In4Ga4As5Sb3 (Amm2)

The starting structure is that of InGaAs2 (P-4m2), with 3/8 of the As replaced by Sb in one ordered arrangement.

Our DFT code relaxed the cell in r2SCAN, with our DFT code's soft PAW datasets, plane waves to 500 eV, Gaussian smearing of 0.02 eV. A copy was also relaxed with PBEsol (our DFT code), the machine-learned potential MACE-MPA-0 and SOGGA11 (VASP).

Computing times, on virtual CPUs of a shared AMD EPYC server
Method | k-points | One run
r2SCAN (our DFT code) | 6×3×3 | 1.9 min on 2 CPUs
r2SCAN (VASP) | 6×3×3 | not given
PBEsol (our DFT code) | 6×3×3 | 2 min on 1 CPU
SOGGA11 (VASP) | 6×3×3 | not given
r2SCAN+rVV10 (our DFT code) | 6×3×3 | 52 s on 2 CPUs
HSE06 (our DFT code) | 3×2×2 | 1.7 min on 2 CPUs
MACE-MPA-0 | n/a | under 1 s on 1 CPU
One run is the wall time to compute the 16-atom cell from scratch, at fixed geometry with those k-points, plus any analysis of its bands, orbitals and charges, which differs between methods. Semilocal runs correct the energies, forces and stresses of HSE06 (our DFT code) for a coarse k-mesh, and a single run's time leaves them out.

The hardness isn't simulated, but is estimated as 0.151 times the shear modulus, by Teter's empirical rule. In tests on known covalent crystals, that was typically within 20% of the measured hardness, and at times 50% off. It leaves out the hardening of real samples by alloying, dopants and other defects. SOGGA11 is a GGA of the Minnesota family, which keeps the gradient expansion to second order and was otherwise fitted to molecules.

The crystal is orthorhombic, Amm2 (No. 38), with a = 4.276 Å, b = 8.583 Å, c = 24.302 Å. Its sites are Ga 2b (1/2, 0, 0.2569), 2b (1/2, 0, 0.7493), 2b (1/2, 0, 0.5007), 2b (1/2, 0, 0.9969); As 2a (0, 0, 0.0514), 2a (0, 0, 0.5553), 2a (0, 0, 0.3125), 4e (1/2, 0.245, 0.4446); In 4d (0, 0.246, 0.1169), 4d (0, 0.239, 0.3806); Sb 4e (1/2, 0.244, 0.1902), 2a (0, 0, 0.8123).

At 0 K, PBEsol finds no imaginary vibration at the zone centre, though SOGGA11 finds a vibration that is very soft or unstable.

Method | Formation energy (eV/atom) | Bulk modulus (GPa) | Vickers hardness estimate (GPa) | Shear modulus (GPa)
r2SCAN | −0.308 | n/a | n/a | n/a
PBEsol | −0.156 | 55 | 4.3 | 28
MACE-MPA-0 | −0.208 | 49 | 3.4 | 23
SOGGA11 | −0.083 | n/a | n/a | n/a